Relaxed structures: Ga3AlPAs3

Biaxial strain was applied to Ga3AlPAs3 in the (001) plane. Positive strain is tensile. Indices refer to the conventional cell of the ordered crystal (Amm2). The atoms and the rest of the lattice relaxed, so that the only stress is the imposed one.

Ga3AlPAs3 (Amm2), relaxed in HSE06 (our DFT code):
{"group": "Amm2", "cell": {"a": 3.981, "b": 7.961, "c": 11.253}, "sites": [["Al", "2a", 0, 0, 0], ["As", "2b", 0.5, 0, 0.8752], ["As", "4d", 0, 0.2499, 0.1249], ["Ga", "2a", 0, 0, 0.4957], ["Ga", "4e", 0.5, 0.2452, 0.2522], ["P", "2b", 0.5, 0, 0.3751]]}

Ga3AlPAs3 (Amm2), relaxed in PBEsol+D3(BJ) (GPAW):
{"group": "Amm2", "cell": {"a": 3.952, "b": 7.902, "c": 11.165}, "sites": [["Al", "2a", 0, 0, 0.9999], ["As", "2b", 0.5, 0, 0.8753], ["As", "4d", 0, 0.2498, 0.1247], ["Ga", "2a", 0, 0, 0.4959], ["Ga", "4e", 0.5, 0.2454, 0.2521], ["P", "2b", 0.5, 0, 0.3753]]}

Ga3AlPAs3 (Amm2), -0.75% biaxial strain in the (001) plane, relaxed in HSE06 (our DFT code):
{"group": "Amm2", "cell": {"a": 3.951, "b": 7.901, "c": 11.327}, "sites": [["Al", "2a", 0, 0, 0.0001], ["As", "2b", 0.5, 0, 0.8752], ["As", "4d", 0, 0.25, 0.1249], ["Ga", "2a", 0, 0, 0.4956], ["Ga", "4e", 0.5, 0.2453, 0.2522], ["P", "2b", 0.5, 0, 0.375]]}

Ga3AlPAs3 (Amm2), -0.75% biaxial strain in the (001) plane, relaxed in PBEsol (our DFT code):
{"group": "Amm2", "cell": {"a": 3.937, "b": 7.873, "c": 11.288}, "sites": [["Al", "2a", 0, 0, 0], ["As", "2b", 0.5, 0, 0.8747], ["As", "4d", 0, 0.2497, 0.6251], ["Ga", "2a", 0, 0, 0.4955], ["Ga", "4e", 0.5, 0.245, 0.2522], ["P", "2b", 0.5, 0, 0.3751]]}

Ga3AlPAs3 (Amm2), -0.75% biaxial strain in the (001) plane, relaxed in r2SCAN (our DFT code):
{"group": "Amm2", "cell": {"a": 3.943, "b": 7.884, "c": 11.302}, "sites": [["Al", "2a", 0, 0, 0.9999], ["As", "2b", 0.5, 0, 0.875], ["As", "4d", 0, 0.25, 0.625], ["Ga", "2a", 0, 0, 0.4958], ["Ga", "4e", 0.5, 0.2454, 0.2522], ["P", "2b", 0.5, 0, 0.3751]]}

Ga3AlPAs3 (Amm2), -0.75% biaxial strain in the (001) plane, relaxed in PBEsol+D3(BJ) (GPAW):
{"group": "Amm2", "cell": {"a": 3.922, "b": 7.843, "c": 11.248}, "sites": [["Al", "2a", 0, 0, 0], ["As", "2b", 0.5, 0, 0.8753], ["As", "4d", 0, 0.2499, 0.1248], ["Ga", "2a", 0, 0, 0.4958], ["Ga", "4e", 0.5, 0.2455, 0.2521], ["P", "2b", 0.5, 0, 0.3752]]}

Ga3AlPAs3 (Amm2), +0.75% biaxial strain in the (001) plane, relaxed in HSE06 (our DFT code):
{"group": "Amm2", "cell": {"a": 4.011, "b": 8.02, "c": 11.178}, "sites": [["Al", "2a", 0, 0, 0.9999], ["As", "2b", 0.5, 0, 0.8752], ["As", "4d", 0, 0.2498, 0.1248], ["Ga", "2a", 0, 0, 0.4958], ["Ga", "4e", 0.5, 0.2452, 0.2522], ["P", "2b", 0.5, 0, 0.3752]]}

Ga3AlPAs3 (Amm2), +0.75% biaxial strain in the (001) plane, relaxed in PBEsol (our DFT code):
{"group": "Amm2", "cell": {"a": 3.996, "b": 7.992, "c": 11.132}, "sites": [["Al", "2a", 0, 0, 0.9999], ["As", "2b", 0.5, 0, 0.8748], ["As", "4d", 0, 0.2498, 0.625], ["Ga", "2a", 0, 0, 0.4956], ["Ga", "4e", 0.5, 0.245, 0.2523], ["P", "2b", 0.5, 0, 0.3752]]}

Ga3AlPAs3 (Amm2), +0.75% biaxial strain in the (001) plane, relaxed in r2SCAN (our DFT code):
{"group": "Amm2", "cell": {"a": 4.002, "b": 8.003, "c": 11.154}, "sites": [["Al", "2a", 0, 0, 0.9998], ["As", "2b", 0.5, 0, 0.8751], ["As", "4d", 0, 0.2499, 0.1249], ["Ga", "2a", 0, 0, 0.4959], ["Ga", "4e", 0.5, 0.2453, 0.2522], ["P", "2b", 0.5, 0, 0.3751]]}

Ga3AlPAs3 (Amm2), +0.75% biaxial strain in the (001) plane, relaxed in PBEsol+D3(BJ) (GPAW):
{"group": "Amm2", "cell": {"a": 3.981, "b": 7.962, "c": 11.079}, "sites": [["Al", "2a", 0, 0, 0.9998], ["As", "2b", 0.5, 0, 0.8753], ["As", "4d", 0, 0.2497, 0.1247], ["Ga", "2a", 0, 0, 0.4959], ["Ga", "4e", 0.5, 0.2454, 0.2521], ["P", "2b", 0.5, 0, 0.3753]]}

Ga3AlPAs3 (Amm2), +1.5% biaxial strain in the (001) plane, relaxed in HSE06 (our DFT code):
{"group": "Amm2", "cell": {"a": 4.04, "b": 8.08, "c": 11.103}, "sites": [["Al", "2a", 0, 0, 0.9998], ["As", "2b", 0.5, 0, 0.8752], ["As", "4d", 0, 0.2497, 0.1248], ["Ga", "2a", 0, 0, 0.4958], ["Ga", "4e", 0.5, 0.2451, 0.2522], ["P", "2b", 0.5, 0, 0.3752]]}

Ga3AlPAs3 (Amm2), +1.5% biaxial strain in the (001) plane, relaxed in PBEsol (our DFT code):
{"group": "Amm2", "cell": {"a": 4.026, "b": 8.052, "c": 11.053}, "sites": [["Al", "2a", 0, 0, 0.9998], ["As", "2b", 0.5, 0, 0.8748], ["As", "4d", 0, 0.2499, 0.6249], ["Ga", "2a", 0, 0, 0.4957], ["Ga", "4e", 0.5, 0.245, 0.2523], ["P", "2b", 0.5, 0, 0.3752]]}

Ga3AlPAs3 (Amm2), +1.5% biaxial strain in the (001) plane, relaxed in r2SCAN (our DFT code):
{"group": "Amm2", "cell": {"a": 4.032, "b": 8.063, "c": 11.079}, "sites": [["Al", "2a", 0, 0, 0.9997], ["As", "2b", 0.5, 0, 0.8751], ["As", "4d", 0, 0.2498, 0.1248], ["Ga", "2a", 0, 0, 0.496], ["Ga", "4e", 0.5, 0.2453, 0.2522], ["P", "2b", 0.5, 0, 0.3752]]}

Ga3AlPAs3 (Amm2), +1.5% biaxial strain in the (001) plane, relaxed in PBEsol+D3(BJ) (GPAW):
{"group": "Amm2", "cell": {"a": 4.011, "b": 8.021, "c": 10.993}, "sites": [["Al", "2a", 0, 0, 0.9998], ["As", "2b", 0.5, 0, 0.8754], ["As", "4d", 0, 0.2497, 0.1246], ["Ga", "2a", 0, 0, 0.496], ["Ga", "4e", 0.5, 0.2453, 0.2521], ["P", "2b", 0.5, 0, 0.3754]]}

Ga3AlPAs3 (Amm2), +1.5% biaxial strain in the (001) plane, other dimensions held, relaxed in HSE06 (our DFT code):
{"group": "Amm2", "cell": {"a": 4.04, "b": 8.08, "c": 11.253}, "sites": [["Al", "2a", 0, 0, 0.9999], ["As", "2b", 0.5, 0, 0.8753], ["As", "4d", 0, 0.2496, 0.1248], ["Ga", "2a", 0, 0, 0.4958], ["Ga", "4e", 0.5, 0.2452, 0.2522], ["P", "2b", 0.5, 0, 0.3751]]}

Ga3AlPAs3 (Amm2), +1.5% biaxial strain in the (001) plane, other dimensions held, relaxed in PBEsol (our DFT code):
{"group": "Amm2", "cell": {"a": 4.026, "b": 8.052, "c": 11.21}, "sites": [["Al", "2a", 0, 0, 0.9999], ["As", "2b", 0.5, 0, 0.8749], ["As", "4d", 0, 0.2499, 0.625], ["Ga", "2a", 0, 0, 0.4957], ["Ga", "4e", 0.5, 0.2451, 0.2522], ["P", "2b", 0.5, 0, 0.3751]]}

Ga3AlPAs3 (Amm2), +1.5% biaxial strain in the (001) plane, other dimensions held, relaxed in r2SCAN (our DFT code):
{"group": "Amm2", "cell": {"a": 4.032, "b": 8.063, "c": 11.229}, "sites": [["Al", "2a", 0, 0, 0.9998], ["As", "2b", 0.5, 0, 0.8752], ["As", "4d", 0, 0.2497, 0.1249], ["Ga", "2a", 0, 0, 0.4959], ["Ga", "4e", 0.5, 0.2454, 0.2521], ["P", "2b", 0.5, 0, 0.3751]]}

Ga3AlPAs3 (Amm2), +1.5% biaxial strain in the (001) plane, other dimensions held, relaxed in PBEsol+D3(BJ) (GPAW):
{"group": "Amm2", "cell": {"a": 4.011, "b": 8.021, "c": 11.165}, "sites": [["Al", "2a", 0, 0, 0.9999], ["As", "2b", 0.5, 0, 0.8754], ["As", "4d", 0, 0.2496, 0.1247], ["Ga", "2a", 0, 0, 0.496], ["Ga", "4e", 0.5, 0.2454, 0.2521], ["P", "2b", 0.5, 0, 0.3753]]}
